Relaxed structures: TaMn6Al3As3

Biaxial strain was applied to TaMn6Al3As3 in the (0001) plane. Positive strain is tensile. Indices refer to the conventional cell of the ordered crystal (P-6m2). The atoms and the rest of the lattice relaxed, so that the only stress is the imposed one.

TaMn6Al3As3 (P-6m2), -1.2% biaxial strain in the (0001) plane, spin-polarized, relaxed in PBEsol (VASP):
{"group": "P-6m2", "cell": {"a": 4.899, "c": 8.27}, "sites": [["Al", "1d", "1/3", "2/3", 0.5], ["Al", "1e", "2/3", "1/3", 0], ["Al", "1f", "2/3", "1/3", 0.5], ["As", "1c", "1/3", "2/3", 0], ["As", "2g", 0, 0, 0.3231], ["Mn", "6n", 0.5003, 0.0005, 0.2438], ["Ta", "1a", 0, 0, 0]]}

TaMn6Al3As3 (P-6m2), -2.4% biaxial strain in the (0001) plane, spin-polarized, relaxed in PBEsol (VASP):
{"group": "P-6m2", "cell": {"a": 4.839, "c": 8.3}, "sites": [["Al", "1d", "1/3", "2/3", 0.5], ["Al", "1e", "2/3", "1/3", 0], ["Al", "1f", "2/3", "1/3", 0.5], ["As", "1c", "1/3", "2/3", 0], ["As", "2g", 0, 0, 0.3247], ["Mn", "6n", 0.5004, 0.0007, 0.2438], ["Ta", "1a", 0, 0, 0]]}

TaMn6Al3As3 (P-6m2), -3.6% biaxial strain in the (0001) plane, spin-polarized, relaxed in PBEsol (VASP):
{"group": "P-6m2", "cell": {"a": 4.78, "c": 8.329}, "sites": [["Al", "1d", "1/3", "2/3", 0.5], ["Al", "1e", "2/3", "1/3", 0], ["Al", "1f", "2/3", "1/3", 0.5], ["As", "1c", "1/3", "2/3", 0], ["As", "2g", 0, 0, 0.327], ["Mn", "6n", 0.5005, 0.0009, 0.2438], ["Ta", "1a", 0, 0, 0]]}

TaMn6Al3As3 (P-6m2), -3.6% biaxial strain in the (0001) plane, other dimensions held, spin-polarized, relaxed in PBEsol (VASP):
{"group": "P-6m2", "cell": {"a": 4.78, "c": 8.24}, "sites": [["Al", "1d", "1/3", "2/3", 0.5], ["Al", "1e", "2/3", "1/3", 0], ["Al", "1f", "2/3", "1/3", 0.5], ["As", "1c", "1/3", "2/3", 0], ["As", "2g", 0, 0, 0.3285], ["Mn", "6n", 0.5005, 0.0009, 0.2441], ["Ta", "1a", 0, 0, 0]]}
